Computed properties of Sc2InAlGaN5 (Cm)

Sc2InAlGaN5 was built from Sc2InAl2N5 (Cm; itself made from ScN by substitution) by replacing 50% of the Al by Ga in an ordered pattern.

How was it computed?
The DFT code relaxed the cell in PBE, with the DFT code's soft PAW datasets, plane waves to 420 eV, Gaussian smearing of 0.02 eV. That geometry also served for the hybrid PBE0. A copy was also relaxed with the machine-learned potential PET-OMAD-S+D3(BJ).

Computing times, on virtual CPUs of a shared Intel Xeon (Granite Rapids) server
Method | k-points | One run
PBE | 9×9×9 | 2 min on 2 CPUs
r2SCAN+D3(BJ) | 9×9×9 | 4.8 min on 1 CPU
PBE0 | 5×5×5 | 4.6 min on 2 CPUs
PET-OMAD-S+D3(BJ) | n/a | under 1 s on 1 CPU
One run is the wall time to compute the 10-atom cell from scratch, at fixed geometry with those k-points, plus any analysis of its bands, orbitals and charges, which differs between methods.

The PBE0 k-mesh misses a band edge, which was reached by a step of 0.08 eV along the PBE bands.

Where are the atoms?
data_Sc2InAlGaN5
_symmetry_space_group_name_H-M 'Cm'
_symmetry_Int_Tables_number 8
_cell_length_a 10.279
_cell_length_b 3.112
_cell_length_c 7.729
_cell_angle_alpha 90
_cell_angle_beta 117.25
_cell_angle_gamma 90
loop_
_atom_site_label
_atom_site_fract_x
_atom_site_fract_y
_atom_site_fract_z
N1 0.1985 0 0.2826
N2 0.7891 0 0.7083
N3 0.3941 0 0.1022
N4 0.9819 0 0.4632
N5 0.6122 0 0.9076
Ga1 0.218 0 0.8326
Al1 0.8015 0 0.2017
Sc1 0.0032 0 0.0036
Sc2 0.5993 0 0.4008
In1 0.4022 0 0.5974

What is known of its stability?
At 0 K, PET-OMAD-S+D3(BJ) finds no imaginary vibration in a supercell of 80 atoms.

What does the calculation predict?
Property | Method and value
Band gap (eV) | PBE gives 1.75, PBE0 gives 3.69
Formation energy (eV/atom) | PBE gives −0.839, PET-OMAD-S+D3(BJ) gives −1.159
Volume per atom (Å³) | PBE gives 10.99, PET-OMAD-S+D3(BJ) gives 10.38
Bulk modulus (GPa) | PET-OMAD-S+D3(BJ) gives 204

In PBE the gap is indirect; the valence edge is mainly N p; the conduction edge is mainly Sc d.